Tetragonal Ca2TiPbO6 from first principles

This crystal was modelled from Ba2TiPbO6 (P4/mmm; itself made from BaTiO3 by substitution) by replacing Ba by Ca.

The geometry is from PBE (420 eV cutoff) under symmetry constraints. Single-point runs followed with the hybrid HSEsol. Values from the machine-learned potential SevenNet-0 and r2SCAN follow a separate relaxation.

Computing times, on virtual CPUs of a shared Intel Xeon (Granite Rapids) server
Method | k-points | One run
PBE | 8×8×4 | 18 s on 1 CPU
r2SCAN | 8×8×4 | 35 s on 1 CPU
HSEsol | 5×5×2 | 3.6 min on 1 CPU
SevenNet-0 | n/a | under 1 s on 1 CPU
One run is the wall time to compute the 10-atom cell from scratch, at fixed geometry with those k-points, plus any analysis of its bands, orbitals and charges, which differs between methods.

A machine-learned potential finds that this structure, once disturbed, distorts and gains at least 205 meV per atom. The HSEsol k-mesh misses a band edge, which was reached by a step of 0.37 eV along the PBE bands. Spin-orbit coupling is left out of the properties listed below, though the crystal holds Pb.

The crystal is tetragonal (P4/mmm). Its primitive cell in extended XYZ format, in Å:
10
Lattice="4.0794 0 0 0 4.0794 0 0 0 8.1236" pbc="T T T"
O 0 0 2.18
O 2.04 0 0
O 0 2.04 0
O 0 0 5.943
O 2.04 0 4.062
O 0 2.04 4.062
Ti 0 0 4.062
Ca 2.04 2.04 2.247
Ca 2.04 2.04 5.877
Pb 0 0 0

Ti has 6 O at 1.88 to 2.04 Å; Pb has 6 O at 2.04 to 2.18 Å.

Property | PBE | HSEsol | SevenNet-0 | r2SCAN
Band gap (eV) | 0.25 | 1.26 | n/a | 0.77
Formation energy (eV/atom) | −2.201 | n/a | −2.264 | −2.468
Volume per atom (Å³) | 13.52 | n/a | 13.52 | 13.11
Harmonic-mean electron mass (m_e) | n/a | n/a | n/a | 0.236
Highest TO phonon at Γ (cm⁻¹) | 777 | n/a | 795 | 826

At 0 K, PBE finds it unstable, with imaginary vibration at the zone centre (down to 223i cm⁻¹).